Relaxed structures: Mo2V2S7Te

One point defect at a time was put into Mo2V2S7Te: S vacancy (site 6 of 7); Te-on-S antisite (site 6 of 7); Mo vacancy (6-fold site). The perfect cell has 36 atoms. Its lattice was held, and the atoms relaxed.

Mo2V2S7Te (P3m1), spin-polarized, relaxed in r2SCAN+D3(BJ):
{"group": "P3m1", "cell": {"a": 3.216, "c": 24.692}, "sites": [["Mo", "1a", 0, 0, 0.3711], ["Mo", "1c", "2/3", "1/3", 0.6141], ["S", "1a", 0, 0, 0.0661], ["S", "1a", 0, 0, 0.1849], ["S", "1a", 0, 0, 0.5535], ["S", "1c", "2/3", "1/3", 0.3087], ["S", "1c", "2/3", "1/3", 0.4332], ["S", "1c", "2/3", "1/3", 0.8238], ["S", "1c", "2/3", "1/3", 0.9425], ["Te", "1a", 0, 0, 0.6934], ["V", "1a", 0, 0, 0.8834], ["V", "1c", "2/3", "1/3", 0.1254]]}

Mo2V2S7Te (P3m1), spin-polarized, relaxed in rVV10:
{"group": "P3m1", "cell": {"a": 3.265, "c": 24.782}, "sites": [["Mo", "1a", 0, 0, 0.3702], ["Mo", "1c", "2/3", "1/3", 0.6141], ["S", "1a", 0, 0, 0.0654], ["S", "1a", 0, 0, 0.1849], ["S", "1a", 0, 0, 0.5531], ["S", "1c", "2/3", "1/3", 0.3072], ["S", "1c", "2/3", "1/3", 0.433], ["S", "1c", "2/3", "1/3", 0.8243], ["S", "1c", "2/3", "1/3", 0.9436], ["Te", "1a", 0, 0, 0.6947], ["V", "1a", 0, 0, 0.8843], ["V", "1c", "2/3", "1/3", 0.1251]]}

A neutral S vacancy (site 6 of 7) in Mo2V2S7Te (P3m1), 36-atom cell, spin-polarized, relaxed in r2SCAN+D3(BJ):
{"group": "P31m", "cell": {"a": 5.571, "c": 24.692}, "sites": [["Mo", "1a", 0, 0, 0.6266], ["Mo", "2b", "1/3", "2/3", 0.6268], ["Mo", "3c", 0, 0.6667, 0.384], ["S", "1a", 0, 0, 0.4446], ["S", "1a", 0, 0, 0.8707], ["S", "2b", "1/3", "2/3", 0.4446], ["S", "2b", "1/3", "2/3", 0.8096], ["S", "2b", "1/3", "2/3", 0.9364], ["S", "3c", 0, 0.6662, 0.1751], ["S", "3c", 0, 0.6663, 0.5645], ["S", "3c", 0, 0.6675, 0.6891], ["S", "3c", 0, 0.6678, 0.0566], ["Te", "1a", 0, 0, 0.3048], ["Te", "2b", "1/3", "2/3", 0.3048], ["V", "1a", 0, 0, 0.116], ["V", "2b", "1/3", "2/3", 0.1156], ["V", "3c", 0, 0.5949, 0.8731]]}

A neutral S vacancy (site 6 of 7) in Mo2V2S7Te (P3m1), 36-atom cell, spin-polarized, relaxed in rVV10:
{"group": "P31m", "cell": {"a": 5.654, "c": 24.782}, "sites": [["Mo", "1a", 0, 0, 0.6272], ["Mo", "2b", "1/3", "2/3", 0.6274], ["Mo", "3c", 0, 0.6667, 0.3838], ["S", "1a", 0, 0, 0.4449], ["S", "1a", 0, 0, 0.8723], ["S", "2b", "1/3", "2/3", 0.4449], ["S", "2b", "1/3", "2/3", 0.8097], ["S", "2b", "1/3", "2/3", 0.9374], ["S", "3c", 0, 0.6663, 0.5645], ["S", "3c", 0, 0.6665, 0.1747], ["S", "3c", 0, 0.6675, 0.6903], ["S", "3c", 0, 0.6676, 0.0555], ["Te", "1a", 0, 0, 0.3033], ["Te", "2b", "1/3", "2/3", 0.3033], ["V", "1a", 0, 0, 0.1151], ["V", "2b", "1/3", "2/3", 0.1149], ["V", "3c", 0, 0.5958, 0.8737]]}

A neutral Te-on-S antisite (site 6 of 7) in Mo2V2S7Te (P3m1), 36-atom cell, spin-polarized, relaxed in r2SCAN+D3(BJ):
{"group": "P31m", "cell": {"a": 5.571, "c": 24.692}, "sites": [["Mo", "1a", 0, 0, 0.6274], ["Mo", "2b", "1/3", "2/3", 0.6275], ["Mo", "3c", 0, 0.6667, 0.3871], ["S", "1a", 0, 0, 0.4476], ["S", "1a", 0, 0, 0.8138], ["S", "2b", "1/3", "2/3", 0.4475], ["S", "2b", "1/3", "2/3", 0.8083], ["S", "2b", "1/3", "2/3", 0.9283], ["S", "3c", 0, 0.6647, 0.062], ["S", "3c", 0, 0.6665, 0.5654], ["S", "3c", 0, 0.6669, 0.1803], ["S", "3c", 0, 0.667, 0.6897], ["Te", "1a", 0, 0, 0.3079], ["Te", "1a", 0, 0, 0.9438], ["Te", "2b", "1/3", "2/3", 0.3079], ["V", "1a", 0, 0, 0.1207], ["V", "2b", "1/3", "2/3", 0.1212], ["V", "3c", 0, 0.6556, 0.8679]]}

A neutral Te-on-S antisite (site 6 of 7) in Mo2V2S7Te (P3m1), 36-atom cell, spin-polarized, relaxed in rVV10:
{"group": "P31m", "cell": {"a": 5.654, "c": 24.782}, "sites": [["Mo", "1a", 0, 0, 0.628], ["Mo", "2b", "1/3", "2/3", 0.6281], ["Mo", "3c", 0, 0.6667, 0.3872], ["S", "1a", 0, 0, 0.4481], ["S", "1a", 0, 0, 0.8141], ["S", "2b", "1/3", "2/3", 0.448], ["S", "2b", "1/3", "2/3", 0.808], ["S", "2b", "1/3", "2/3", 0.9288], ["S", "3c", 0, 0.6651, 0.0611], ["S", "3c", 0, 0.6665, 0.5653], ["S", "3c", 0, 0.6668, 0.1801], ["S", "3c", 0, 0.6671, 0.6909], ["Te", "1a", 0, 0, 0.3067], ["Te", "1a", 0, 0, 0.9451], ["Te", "2b", "1/3", "2/3", 0.3067], ["V", "1a", 0, 0, 0.1203], ["V", "2b", "1/3", "2/3", 0.1204], ["V", "3c", 0, 0.6549, 0.8679]]}

A neutral Mo vacancy (6-fold site) in Mo2V2S7Te (P3m1), 36-atom cell, spin-polarized, relaxed in r2SCAN+D3(BJ):
35
Lattice="0 5.571 0 -4.8246 2.7855 0 0 0 24.6923" pbc="T T T"
S -3.222 3.714 1.41
S -0.005 3.714 1.41
S -1.614 6.5 1.41
V -1.614 2.786 2.871
V -3.222 5.571 2.871
V -0.005 5.571 2.871
S -3.222 3.714 4.341
S -0.005 3.714 4.341
S -1.614 6.5 4.341
Te -1.614 2.786 7.591
Te -3.222 5.571 7.59
Te -0.005 5.571 7.589
Mo -3.223 3.714 9.548
Mo -0.005 3.715 9.548
Mo -1.613 6.499 9.548
S -1.614 2.786 11.04
S -3.222 5.571 11.044
S -0.005 5.571 11.049
S -1.636 1.026 14.047
S -0.079 3.647 14.047
S -3.127 3.684 14.047
Mo -3.222 5.571 15.219
Mo -1.614 2.786 15.862
S -3.198 3.812 17.037
S -4.757 6.43 17.037
S -1.71 6.471 17.037
S -1.614 2.786 20.097
S -3.222 5.571 20.105
S -0.005 5.571 20.096
V -3.221 3.713 21.567
V -0.007 3.714 21.567
V -1.613 6.501 21.567
S -1.614 2.786 23.035
S -3.222 5.571 23.034
S -0.005 5.571 23.032

A neutral Mo vacancy (6-fold site) in Mo2V2S7Te (P3m1), 36-atom cell, spin-polarized, relaxed in rVV10:
35
Lattice="0 5.6544 0 -4.8969 2.8272 0 0 0 24.7816" pbc="T T T"
S -3.27 3.77 1.387
S -0.006 3.77 1.387
S -1.638 6.597 1.387
V -1.638 2.827 2.859
V -3.27 5.655 2.859
V -0.006 5.655 2.859
S -3.27 3.77 4.347
S -0.006 3.77 4.347
S -1.638 6.597 4.347
Te -1.638 2.827 7.586
Te -3.27 5.655 7.586
Te -0.006 5.655 7.585
Mo -3.271 3.769 9.583
Mo -0.005 3.771 9.583
Mo -1.637 6.596 9.583
S -1.638 2.827 11.095
S -3.27 5.655 11.096
S -0.006 5.655 11.104
S -1.654 1.035 14.099
S -3.182 3.737 14.099
S -0.078 3.71 14.099
Mo -3.27 5.655 15.28
Mo -1.638 2.827 15.944
S -3.251 3.864 17.127
S -4.831 6.533 17.127
S -1.729 6.566 17.127
S -1.638 2.827 20.172
S -3.27 5.655 20.179
S -0.006 5.655 20.169
V -3.269 3.768 21.659
V -0.007 3.77 21.659
V -1.637 6.598 21.659
S -1.638 2.827 23.14
S -3.27 5.655 23.138
S -0.006 5.655 23.136
